Relaxed structures: Li2HfWO6

In Li2HfWO6, one Li atom in 8 (3-fold site) was replaced by Na, Zn or Pt. All runs used one cell of 40 atoms, in which the atoms and the lattice relaxed.

Na substituting for Li (3-fold site) in Li2HfWO6 (R3), 1 in 8, relaxed in PBE (VASP):
{"group": "R3", "cell": {"a": 10.543, "c": 13.9}, "sites": [["Hf", "3a", 0, 0, 0.4975], ["Hf", "9b", 0.0062, 0.5044, 0.5], ["Li", "3a", 0, 0, 0.7842], ["Li", "9b", 0.0018, 0.4977, 0.7865], ["Li", "9b", 0.0023, 0.4995, 0.2755], ["Na", "3a", 0, 0, 0.2665], ["O", "9b", 0.012, 0.6941, 0.2396], ["O", "9b", 0.0136, 0.211, 0.2366], ["O", "9b", 0.014, 0.1527, 0.9083], ["O", "9b", 0.0288, 0.3605, 0.4004], ["O", "9b", 0.0296, 0.8565, 0.399], ["O", "9b", 0.1476, 0.6693, 0.4006], ["O", "9b", 0.1624, 0.1398, 0.0713], ["O", "9b", 0.1745, 0.027, 0.5718], ["W", "3a", 0, 0, 0.9999], ["W", "9b", 0.1678, 0.3373, 0.3295]]}

Zn substituting for Li (3-fold site) in Li2HfWO6 (R3), 1 in 8, spin-polarized, relaxed in PBE (VASP):
{"group": "R3", "cell": {"a": 10.447, "c": 13.997}, "sites": [["Hf", "3a", 0, 0, 0.4934], ["Hf", "9b", 0.0015, 0.5006, 0.498], ["Li", "3a", 0, 0, 0.7888], ["Li", "9b", 0.1665, 0.8331, 0.1112], ["Li", "9b", 0.1673, 0.3357, 0.6107], ["O", "9b", 0.0104, 0.1899, 0.24], ["O", "9b", 0.0108, 0.6931, 0.2411], ["O", "9b", 0.0151, 0.1553, 0.9072], ["O", "9b", 0.0249, 0.3553, 0.4015], ["O", "9b", 0.0254, 0.8549, 0.4013], ["O", "9b", 0.1466, 0.6681, 0.4026], ["O", "9b", 0.1639, 0.1423, 0.0689], ["O", "9b", 0.1777, 0.026, 0.5734], ["W", "3a", 0, 0, 0.9965], ["W", "9b", 0.1697, 0.8283, 0.3287], ["Zn", "3a", 0, 0, 0.2729]]}

Pt substituting for Li (3-fold site) in Li2HfWO6 (R3), 1 in 8, spin-polarized, relaxed in PBE (VASP):
{"group": "R3", "cell": {"a": 10.539, "c": 13.91}, "sites": [["Hf", "3a", 0, 0, 0.4863], ["Hf", "9b", 0.0007, 0.5018, 0.4997], ["Li", "3a", 0, 0, 0.788], ["Li", "9b", 0.001, 0.4961, 0.2733], ["Li", "9b", 0.0022, 0.4991, 0.7843], ["O", "9b", 0.0026, 0.8195, 0.7351], ["O", "9b", 0.0099, 0.6917, 0.2421], ["O", "9b", 0.0162, 0.1546, 0.9064], ["O", "9b", 0.0172, 0.2114, 0.237], ["O", "9b", 0.029, 0.3589, 0.4006], ["O", "9b", 0.0296, 0.8431, 0.4082], ["O", "9b", 0.1649, 0.1406, 0.0668], ["O", "9b", 0.1733, 0.0303, 0.5724], ["Pt", "3a", 0, 0, 0.2641], ["W", "3a", 0, 0, 0.9967], ["W", "9b", 0.1703, 0.8237, 0.331]]}
